Ta2MoNi (P4/mmm)

Ta2MoNi was derived from Ti2WNi (P4/mmm) by replacing Ti by Ta, then replacing W by Mo.

Method
Structure relaxed by r2SCAN in our DFT code. Relaxed separately: the hybrid HSE06 (our DFT code) and PBEsol (our DFT code).

Computing times, on virtual CPUs of a shared AMD EPYC server
Method | k-points | One run
r2SCAN (our DFT code) | 12×12×6 | 40 s on 1 CPU
r2SCAN (VASP) | 12×12×6 | not given
PBEsol (our DFT code) | 12×12×6 | 31 s on 1 CPU
r2SCAN+rVV10 (VASP) | 12×12×6 | not given
HSE06 (our DFT code) | 10×10×5 | 27 s on 4 CPUs
RPA@r2SCAN (VASP) | n/a | not given
One run is the wall time to compute the 4-atom cell from scratch, at fixed geometry with those k-points, plus any analysis of its bands, orbitals and charges, which differs between methods. The RPA's time for a cell covers about twenty starts of its program, on the primitive cell and several k-meshes, which count as one run.

The properties listed below are for a state with no moment on Ni. HSE06 tends to make a metal's bands too wide and its moments too large, so a GGA is often nearer to measurement. The density of states is a broadened average over interpolated bands, and can be 20% or more from the value at the Fermi level itself.

Structure
The crystal is tetragonal (P4/mmm). Its primitive cell in POSCAR format:
Ta2MoNi
1.0
3.2092 0 0
0 3.2092 0
0 0 6.0208
Ta Ni Mo
2 1 1
Direct
0 0 0.2548
0 0 0.7452
0.5 0.5 0.5
0.5 0.5 0

Properties
Formation energy (eV/atom): r2SCAN gives −0.146, HSE06 gives −0.148, PBEsol gives −0.154
Volume per atom (Å³): r2SCAN gives 15.50, HSE06 gives 15.43, PBEsol gives 15.24
Bulk modulus (GPa): HSE06 gives 230, PBEsol gives 231
Density of states at E_F (states/eV per atom): r2SCAN gives 0.87, HSE06 gives 0.62, PBEsol gives 0.91
Shear modulus (GPa): HSE06 gives 70, PBEsol gives 74
Debye temperature from elasticity (K): HSE06 gives 302, PBEsol gives 309

It has no band gap in r2SCAN, and the states at the Fermi level are mainly Ta d and Ni d. It has none in HSE06 either.

Stability
At 0 K, r2SCAN finds no imaginary vibration at the zone centre, though the machine-learned potential MACE-MPA-0 finds it unstable, with imaginary vibration in a supercell of 16 atoms (down to 139i cm⁻¹). The RPA's numerical error is about 5 meV per atom in a crystal with a clear gap and 15 in one without, or at times three times that, so it doesn't resolve smaller differences. Its formation energies count from magnetic elements whose own energies can be 0.1 to 0.2 eV per atom off. In RPA@r2SCAN (VASP), at the r2SCAN geometry, this crystal's formation energy from the elements is −0.130 eV/atom.